SnZrPb2O7 (C2)

This crystal was built from SnZrGe2O7 (C2) by replacing Ge by Pb.

Method
Structure relaxed by HSE06 in our DFT code. Relaxed separately: r2SCAN (our DFT code) and the machine-learned potential MACE-MPA-0.

Computing times, on virtual CPUs of a shared AMD EPYC server
Method | k-points | One run
HSE06 (our DFT code) | 5×5×6 | 81 s on 4 CPUs
r2SCAN (our DFT code) | 5×5×6 | 84 s on 1 CPU
LAK (VASP) | 5×5×6 | not given
mTASK (VASP) | 5×5×6 | not given
B3LYP (VASP) | 3×3×3 | not given
MACE-MPA-0 | n/a | under 1 s on 1 CPU
One run is the wall time to compute the 11-atom cell from scratch, at fixed geometry with those k-points, plus any analysis of its bands, orbitals and charges, which differs between methods.

The cell's proportions changed by 38% as it relaxed. A machine-learned potential finds that this structure, once disturbed, distorts and gains at least 7 meV per atom. Spin-orbit coupling is left out of the properties listed below, though the crystal holds Pb.

Properties
Property | Method and value
Band gap (eV) | HSE06 gives 1.09, r2SCAN gives 0.30
Formation energy (eV/atom) | HSE06 gives −1.482, r2SCAN gives −1.681, MACE-MPA-0 gives −1.684
Volume per atom (Å³) | HSE06 gives 13.72, r2SCAN gives 13.82, MACE-MPA-0 gives 14.75
Harmonic-mean electron mass (m_e) | r2SCAN gives 1.125
Harmonic-mean hole mass (m_e) | r2SCAN gives 2.08

In HSE06 the gap is indirect. The hybrid B3LYP in the program VASP disagrees on the band gap, giving 1.52 eV. Local-orbital PBEsol in the program CP2K disagrees on the band gap, giving 0.02 eV.

Stability
At 0 K, HSE06 finds it unstable, with imaginary vibration at the zone centre (down to 58i cm⁻¹).

Structure
The crystal is monoclinic (C2). Its primitive cell in POSCAR format:
SnZrPb2O7
1.0
3.7248 -3.7528 0.2942
3.7248 3.7528 0.2942
-0.5278 0 5.3583
O Pb Zr Sn
7 2 1 1
Direct
0.4083 0.5917 0.5
0.8355 0.2678 0.2329
0.7322 0.1645 0.7671
0.3504 0.0773 0.1581
0.9227 0.6496 0.8419
0.2098 0.1335 0.6826
0.8665 0.7902 0.3174
0.5325 0.9668 0.4838
0.0332 0.4675 0.5162
0.0101 0.9899 0
0.5528 0.4472 0